Computed properties of V2IrRh5 (Amm2)

V2IrRh5 was built from W2IrRh5 (Amm2) by replacing W by V.

The geometry is from r2SCAN (our DFT code, 500 eV cutoff) under symmetry constraints. Single-point runs followed with RPA@r2SCAN (VASP). Values from the hybrid HSE06 (our DFT code) follow a separate relaxation.

Computing times, on virtual CPUs of a shared AMD EPYC server
Method | k-points | One run
r2SCAN (our DFT code) | 8×8×8 | 77 s on 1 CPU
r2SCAN+rVV10 (VASP) | 8×8×8 | not given
MS-B86bl (VASP) | 8×8×8 | not given
HSE12s (our DFT code) | 7×7×7 | 3.3 min on 6 CPUs
HSE06 (our DFT code) | 7×7×7 | 67 s on 6 CPUs
RPA@r2SCAN (VASP) | n/a | not given
One run is the wall time to compute the 8-atom cell from scratch, at fixed geometry with those k-points, plus any analysis of its bands, orbitals and charges, which differs between methods. The RPA's time for a cell covers about twenty starts of its program, on the primitive cell and several k-meshes, which count as one run.

The RPA's numerical error is about 5 meV per atom in a crystal with a clear gap and 15 in one without, or at times three times that, so it doesn't resolve smaller differences. HSE06 tends to make a metal's bands too wide and its moments too large, so a GGA is often nearer to measurement. The density of states is a broadened average over interpolated bands, and can be 20% or more from the value at the Fermi level itself.

The crystal is orthorhombic (Amm2). Its primitive cell in POSCAR format:
V2IrRh5
1.0
4.2891 0 0
0 2.688 4.674
0 -2.688 4.674
Rh V Ir
5 2 1
Direct
0 0.5007 0.5007
0 0.9983 0.5013
0 0.5013 0.9983
0.5 0.166 0.667
0.5 0.667 0.166
0 0.0008 0.0008
0.5 0.6652 0.6652
0.5 0.1655 0.1655

Property | Method and value
Formation energy (eV/atom) | r2SCAN gives −0.450, HSE06 gives −0.518, RPA@r2SCAN gives −0.444
Volume per atom (Å³) | r2SCAN gives 13.47, HSE06 gives 13.23
Bulk modulus (GPa) | r2SCAN gives 290, HSE06 gives 308
Density of states within 0.4 eV of E_F (states/eV per atom) | r2SCAN gives 0.66, HSE06 gives 0.45
Shear modulus (GPa) | r2SCAN gives 151, HSE06 gives 157
Debye temperature from elasticity (K) | r2SCAN gives 484, HSE06 gives 494

It has no band gap in r2SCAN, and the states at the Fermi level are mainly Rh d and V d. It has none in HSE12s or HSE06 either.

At 0 K, PBEsol in our DFT code finds no imaginary vibration at the zone centre.